Relaxed structures: LaNbO4

In LaNbO4, one Nb atom in 4 was replaced by Ag or In. All runs used one cell of 24 atoms, in which the atoms and the lattice relaxed.

LaNbO4 (C2/c), relaxed in r2SCAN50:
{"group": "C2/c", "cell": {"a": 7.259, "b": 11.41, "c": 5.143, "beta": 130.31}, "sites": [["La", "4e", 0, 0.1306, 0.75], ["Nb", "4e", 0, 0.3989, 0.25], ["O", "8f", 0.1469, 0.2971, 0.1608], ["O", "8f", 0.2327, 0.4677, 0.6861]]}

Ag substituting for Nb in LaNbO4 (C2/c), 1 in 4, relaxed in HSE06:
24
Lattice="0.3376 -5.688 4.0497 0.3376 5.688 4.0497 -7.1531 0 -0.1517" pbc="T T T"
O -2.668 -0.382 0.758
Ag -4.386 0.869 0.918
O -6.104 -0.382 1.077
O -4.674 -2.262 2.567
O -1.081 3.401 2.618
La -5.964 4.151 2.842
Nb -6.007 -1.061 2.945
O -4.248 0.436 2.857
La -2.471 -1.537 3.043
O -0.637 0.371 3.241
O -3.761 3.426 3.318
O -0.2 -2.287 3.419
O -2.706 -3.431 4.648
O -6.298 2.33 4.563
O -5.808 -0.38 4.735
La -0.472 -4.199 5.043
Nb -0.472 1.104 5.043
La -4.049 1.569 4.967
O -2.289 -0.38 5.2
O -5.391 -3.431 5.286
O -1.799 2.33 5.372
O -0.307 0.371 6.845
Nb -2.09 -1.061 6.99
O -3.85 0.436 7.078

Ag substituting for Nb in LaNbO4 (C2/c), 1 in 4, relaxed in PBEsol:
24
Lattice="0.337 -5.6389 4.0515 0.337 5.6389 4.0515 -7.1198 0 -0.1535" pbc="T T T"
O -2.665 -0.377 0.773
Ag -4.366 0.877 0.917
O -6.067 -0.377 1.061
O -4.649 -2.278 2.57
O -1.064 3.347 2.616
La -5.933 4.104 2.834
Nb -5.98 -1.048 2.945
O -4.26 0.415 2.879
La -2.461 -1.535 3.052
O -0.626 0.36 3.23
O -3.746 3.361 3.315
O -0.21 -2.292 3.423
O -2.67 -3.365 4.63
O -6.261 2.338 4.565
O -5.788 -0.362 4.748
La -0.469 -4.156 5.045
Nb -0.469 1.09 5.045
La -4.029 1.562 4.968
O -2.269 -0.362 5.189
O -5.387 -3.365 5.306
O -1.797 2.338 5.372
O -0.311 0.36 6.86
Nb -2.078 -1.048 6.992
O -3.797 0.415 7.058

Ag substituting for Nb in LaNbO4 (C2/c), 1 in 4, relaxed in r2SCAN:
24
Lattice="0.3405 -5.6896 4.067 0.3405 5.6896 4.067 -7.1809 0 -0.1551" pbc="T T T"
O -2.681 -0.383 0.763
Ag -4.403 0.881 0.92
O -6.125 -0.383 1.077
O -4.691 -2.283 2.58
O -1.079 3.389 2.632
La -5.983 4.149 2.847
O -4.275 0.425 2.879
Nb -6.029 -1.067 2.955
La -2.482 -1.541 3.06
O -0.637 0.372 3.256
O -3.775 3.406 3.326
O -0.206 -2.301 3.43
O -6.317 2.348 4.585
O -2.701 -3.409 4.659
O -5.829 -0.38 4.752
La -4.062 1.571 4.987
La -0.472 -4.197 5.064
Nb -0.472 1.113 5.064
O -2.296 -0.38 5.222
O -5.424 -3.409 5.315
O -1.808 2.348 5.389
O -0.307 0.372 6.872
Nb -2.096 -1.067 7.019
O -3.849 0.425 7.094

Ag substituting for Nb in LaNbO4 (C2/c), 1 in 4, relaxed in r2SCAN50:
24
Lattice="0.3425 -5.6338 4.0198 0.3425 5.6338 4.0198 -7.1118 0 -0.1626" pbc="T T T"
O -2.642 -0.386 0.746
Ag -4.359 0.85 0.903
O -6.076 -0.386 1.061
O -4.645 -2.232 2.539
O -1.074 3.363 2.594
O -4.228 0.45 2.803
La -5.928 4.12 2.825
Nb -5.974 -1.049 2.902
La -2.448 -1.513 3.001
O -0.619 0.368 3.213
O -3.731 3.402 3.288
O -0.19 -2.27 3.395
O -6.26 2.308 4.515
O -2.719 -3.42 4.635
O -5.789 -0.369 4.685
La -4.017 1.554 4.923
La -0.461 -4.168 5.004
Nb -0.461 1.09 5.004
O -5.314 -3.42 5.212
O -2.244 -0.369 5.162
O -1.773 2.308 5.331
O -0.303 0.368 6.796
Nb -2.06 -1.049 6.944
O -3.806 0.45 7.043

In substituting for Nb in LaNbO4 (C2/c), 1 in 4, spin-polarized, relaxed in HSE06:
24
Lattice="0.2386 -5.8038 3.9563 0.2386 5.8038 3.9563 -7.4042 0 0.0474" pbc="T T T"
O -2.575 -0.361 0.699
In -4.568 0.954 1.019
O -6.561 -0.361 1.338
O -1.239 3.489 2.587
O -4.893 -2.417 2.728
La -2.557 -1.425 2.938
O -4.384 0.239 2.909
Nb -6.224 -1.197 3.048
La -6.34 4.378 3.056
O -0.938 0.473 3.222
O -4.005 3.387 3.266
O -0.254 -2.315 3.359
O -2.865 -3.327 4.589
O -6.632 2.358 4.591
O -6.119 -0.404 4.773
La -0.627 -4.289 4.951
Nb -0.627 1.228 4.951
La -4.329 1.449 4.975
O -2.54 -0.404 5.177
O -5.793 -3.327 5.361
O -2.027 2.358 5.359
O -0.316 0.473 6.681
Nb -2.434 -1.197 6.902
O -4.274 0.239 7.041

In substituting for Nb in LaNbO4 (C2/c), 1 in 4, spin-polarized, relaxed in PBEsol:
24
Lattice="0.2194 -5.7174 3.9228 0.2194 5.7174 3.9228 -7.3898 0 0.082" pbc="T T T"
O -2.547 -0.392 0.712
In -4.564 1.181 1.032
O -6.581 -0.392 1.352
O -1.228 3.397 2.633
O -4.859 -2.44 2.708
La -2.577 -1.457 2.948
O -4.408 0.215 2.869
Nb -6.214 -1.206 3.027
La -6.331 4.261 3.039
O -0.951 0.423 3.199
O -0.29 -2.32 3.271
O -4.049 3.277 3.279
O -2.783 -3.187 4.632
O -6.621 2.347 4.615
O -6.145 -0.353 4.751
La -0.649 -4.205 4.914
Nb -0.649 1.203 4.914
La -4.344 1.411 4.955
O -2.544 -0.353 5.159
O -5.906 -3.187 5.277
O -2.068 2.347 5.294
O -0.348 0.423 6.628
Nb -2.474 -1.206 6.882
O -4.281 0.215 7.041

In substituting for Nb in LaNbO4 (C2/c), 1 in 4, spin-polarized, relaxed in r2SCAN:
24
Lattice="0.2328 -5.7828 3.9582 0.2328 5.7828 3.9582 -7.4368 0 0.0602" pbc="T T T"
O -2.589 -0.364 0.703
In -4.59 1.025 1.027
O -6.591 -0.364 1.352
O -1.24 3.454 2.61
O -4.91 -2.441 2.746
La -2.581 -1.435 2.95
O -4.416 0.233 2.907
Nb -6.256 -1.204 3.055
La -6.366 4.347 3.063
O -0.941 0.455 3.229
O -0.27 -2.329 3.343
O -4.037 3.342 3.267
O -2.86 -3.277 4.647
O -6.66 2.367 4.616
O -6.158 -0.394 4.784
La -0.639 -4.268 4.955
Nb -0.639 1.23 4.955
La -4.357 1.44 4.985
O -2.556 -0.394 5.187
O -5.854 -3.277 5.324
O -2.054 2.367 5.355
O -0.336 0.455 6.682
Nb -2.458 -1.204 6.916
O -4.298 0.233 7.064

In substituting for Nb in LaNbO4 (C2/c), 1 in 4, spin-polarized, relaxed in r2SCAN50:
24
Lattice="0.2687 -5.7453 3.9649 0.2687 5.7453 3.9649 -7.2854 0 -0.0161" pbc="T T T"
O -2.557 -0.355 0.701
In -4.486 0.877 0.981
O -6.416 -0.355 1.261
O -1.184 3.453 2.575
O -4.827 -2.357 2.69
La -2.5 -1.426 2.907
O -4.336 0.25 2.893
Nb -6.134 -1.133 3.009
La -6.204 4.319 3.021
O -0.807 0.436 3.195
O -3.877 3.388 3.238
O -0.234 -2.292 3.368
O -2.822 -3.31 4.551
O -6.499 2.319 4.556
O -6.051 -0.383 4.754
La -4.217 1.467 4.946
La -0.575 -4.23 4.954
Nb -0.575 1.154 4.954
O -2.384 -0.383 5.138
O -5.613 -3.31 5.341
O -1.936 2.319 5.337
O -0.342 0.436 6.714
Nb -2.301 -1.133 6.883
O -4.099 0.25 6.999
